Relaxed structures: TaRu3In2

In TaRu3In2, every In atom was replaced by Al or Ga. Each began in the structure of TaRu3In2, and the atoms and the lattice relaxed within its symmetry.

TaRu3In2 (P4/mmm), relaxed in r2SCAN (our DFT code):
{"group": "P4/mmm", "cell": {"a": 3.183, "c": 9.578}, "sites": [["In", "2g", 0, 0, 0.335], ["Ru", "1d", 0.5, 0.5, 0.5], ["Ru", "2h", 0.5, 0.5, 0.1555], ["Ta", "1a", 0, 0, 0]]}

TaRu3In2 (P4/mmm), relaxed in PBEsol (our DFT code):
{"group": "P4/mmm", "cell": {"a": 3.168, "c": 9.522}, "sites": [["In", "2g", 0, 0, 0.3345], ["Ru", "1d", 0.5, 0.5, 0.5], ["Ru", "2h", 0.5, 0.5, 0.1558], ["Ta", "1a", 0, 0, 0]]}

TaRu3In2 (P4/mmm), relaxed in LDA (VASP):
{"group": "P4/mmm", "cell": {"a": 3.151, "c": 9.447}, "sites": [["In", "2g", 0, 0, 0.3347], ["Ru", "1d", 0.5, 0.5, 0.5], ["Ru", "2h", 0.5, 0.5, 0.1564], ["Ta", "1a", 0, 0, 0]]}

TaRu3In2 (P4/mmm), relaxed in r2SCAN+SOC (our DFT code):
{"group": "P4/mmm", "cell": {"a": 3.182, "c": 9.579}, "sites": [["In", "2g", 0, 0, 0.335], ["Ru", "1d", 0.5, 0.5, 0.5], ["Ru", "2h", 0.5, 0.5, 0.1554], ["Ta", "1a", 0, 0, 0]]}

TaRu3In2 (P4/mmm), relaxed in MS-B86bl (VASP):
{"group": "P4/mmm", "cell": {"a": 3.183, "c": 9.569}, "sites": [["In", "2g", 0, 0, 0.3347], ["Ru", "1d", 0.5, 0.5, 0.5], ["Ru", "2h", 0.5, 0.5, 0.1551], ["Ta", "1a", 0, 0, 0]]}

TaRu3In2 (P4/mmm), relaxed in HSE06 (our DFT code):
{"group": "P4/mmm", "cell": {"a": 3.17, "c": 9.573}, "sites": [["In", "2g", 0, 0, 0.3356], ["Ru", "1d", 0.5, 0.5, 0.5], ["Ru", "2h", 0.5, 0.5, 0.1547], ["Ta", "1a", 0, 0, 0]]}

TaRu3In2 (P4/mmm), relaxed in HISS (our DFT code):
{"group": "P4/mmm", "cell": {"a": 3.158, "c": 9.542}, "sites": [["In", "2g", 0, 0, 0.336], ["Ru", "1d", 0.5, 0.5, 0.5], ["Ru", "2h", 0.5, 0.5, 0.1548], ["Ta", "1a", 0, 0, 0]]}

TaRu3Al2 (P4/mmm), relaxed in LDA (VASP):
{"group": "P4/mmm", "cell": {"a": 3.044, "c": 8.932}, "sites": [["Al", "2g", 0, 0, 0.3437], ["Ru", "1d", 0.5, 0.5, 0.5], ["Ru", "2h", 0.5, 0.5, 0.1713], ["Ta", "1a", 0, 0, 0]]}

TaRu3Al2 (P4/mmm), relaxed in MS-B86bl (VASP):
{"group": "P4/mmm", "cell": {"a": 3.072, "c": 9.028}, "sites": [["Al", "2g", 0, 0, 0.3436], ["Ru", "1d", 0.5, 0.5, 0.5], ["Ru", "2h", 0.5, 0.5, 0.1704], ["Ta", "1a", 0, 0, 0]]}

TaRu3Al2 (P4/mmm), relaxed in HISS (our DFT code):
{"group": "P4/mmm", "cell": {"a": 3.049, "c": 8.983}, "sites": [["Al", "2g", 0, 0, 0.3448], ["Ru", "1d", 0.5, 0.5, 0.5], ["Ru", "2h", 0.5, 0.5, 0.1695], ["Ta", "1a", 0, 0, 0]]}

TaRu3Ga2 (P4/mmm), relaxed in PBEsol (our DFT code):
{"group": "P4/mmm", "cell": {"a": 3.08, "c": 8.928}, "sites": [["Ga", "2g", 0, 0, 0.3421], ["Ru", "1d", 0.5, 0.5, 0.5], ["Ru", "2h", 0.5, 0.5, 0.1709], ["Ta", "1a", 0, 0, 0]]}

TaRu3Ga2 (P4/mmm), relaxed in LDA (VASP):
{"group": "P4/mmm", "cell": {"a": 3.063, "c": 8.865}, "sites": [["Ga", "2g", 0, 0, 0.3423], ["Ru", "1d", 0.5, 0.5, 0.5], ["Ru", "2h", 0.5, 0.5, 0.1715], ["Ta", "1a", 0, 0, 0]]}

TaRu3Ga2 (P4/mmm), relaxed in r2SCAN+SOC (our DFT code):
{"group": "P4/mmm", "cell": {"a": 3.091, "c": 8.968}, "sites": [["Ga", "2g", 0, 0, 0.3427], ["Ru", "1d", 0.5, 0.5, 0.5], ["Ru", "2h", 0.5, 0.5, 0.1704], ["Ta", "1a", 0, 0, 0]]}

TaRu3Ga2 (P4/mmm), relaxed in MS-B86bl (VASP):
{"group": "P4/mmm", "cell": {"a": 3.092, "c": 8.965}, "sites": [["Ga", "2g", 0, 0, 0.3406], ["Ru", "1d", 0.5, 0.5, 0.5], ["Ru", "2h", 0.5, 0.5, 0.17], ["Ta", "1a", 0, 0, 0]]}

TaRu3Ga2 (P4/mmm), relaxed in HSE06 (our DFT code):
{"group": "P4/mmm", "cell": {"a": 3.079, "c": 8.989}, "sites": [["Ga", "2g", 0, 0, 0.3427], ["Ru", "1d", 0.5, 0.5, 0.5], ["Ru", "2h", 0.5, 0.5, 0.169], ["Ta", "1a", 0, 0, 0]]}

TaRu3Ga2 (P4/mmm), relaxed in HISS (our DFT code):
{"group": "P4/mmm", "cell": {"a": 3.067, "c": 8.959}, "sites": [["Ga", "2g", 0, 0, 0.3432], ["Ru", "1d", 0.5, 0.5, 0.5], ["Ru", "2h", 0.5, 0.5, 0.1688], ["Ta", "1a", 0, 0, 0]]}

TaRu3Al2 (P4/mmm), held on the lattice of TaRu3In2, relaxed in r2SCAN (our DFT code):
{"group": "P4/mmm", "cell": {"a": 3.183, "c": 9.579}, "sites": [["Al", "2g", 0, 0, 0.3445], ["Ru", "1d", 0.5, 0.5, 0.5], ["Ru", "2h", 0.5, 0.5, 0.1644], ["Ta", "1a", 0, 0, 0]]}

TaRu3Al2 (P4/mmm), held on the lattice of TaRu3In2, relaxed in PBEsol (our DFT code):
{"group": "P4/mmm", "cell": {"a": 3.168, "c": 9.522}, "sites": [["Al", "2g", 0, 0, 0.3432], ["Ru", "1d", 0.5, 0.5, 0.5], ["Ru", "2h", 0.5, 0.5, 0.1649], ["Ta", "1a", 0, 0, 0]]}

TaRu3Al2 (P4/mmm), held on the lattice of TaRu3In2, relaxed in LDA (VASP):
{"group": "P4/mmm", "cell": {"a": 3.151, "c": 9.446}, "sites": [["Al", "2g", 0, 0, 0.3434], ["Ru", "1d", 0.5, 0.5, 0.5], ["Ru", "2h", 0.5, 0.5, 0.1654], ["Ta", "1a", 0, 0, 0]]}

TaRu3Al2 (P4/mmm), held on the lattice of TaRu3In2, relaxed in r2SCAN+SOC (our DFT code):
{"group": "P4/mmm", "cell": {"a": 3.182, "c": 9.579}, "sites": [["Al", "2g", 0, 0, 0.3444], ["Ru", "1d", 0.5, 0.5, 0.5], ["Ru", "2h", 0.5, 0.5, 0.1644], ["Ta", "1a", 0, 0, 0]]}

TaRu3Al2 (P4/mmm), held on the lattice of TaRu3In2, relaxed in MS-B86bl (VASP):
{"group": "P4/mmm", "cell": {"a": 3.183, "c": 9.569}, "sites": [["Al", "2g", 0, 0, 0.3435], ["Ru", "1d", 0.5, 0.5, 0.5], ["Ru", "2h", 0.5, 0.5, 0.1643], ["Ta", "1a", 0, 0, 0]]}

TaRu3Al2 (P4/mmm), held on the lattice of TaRu3In2, relaxed in HSE06 (our DFT code):
{"group": "P4/mmm", "cell": {"a": 3.171, "c": 9.572}, "sites": [["Al", "2g", 0, 0, 0.3453], ["Ru", "1d", 0.5, 0.5, 0.5], ["Ru", "2h", 0.5, 0.5, 0.1633], ["Ta", "1a", 0, 0, 0]]}

TaRu3Al2 (P4/mmm), held on the lattice of TaRu3In2, relaxed in HISS (our DFT code):
{"group": "P4/mmm", "cell": {"a": 3.158, "c": 9.538}, "sites": [["Al", "2g", 0, 0, 0.3456], ["Ru", "1d", 0.5, 0.5, 0.5], ["Ru", "2h", 0.5, 0.5, 0.163], ["Ta", "1a", 0, 0, 0]]}
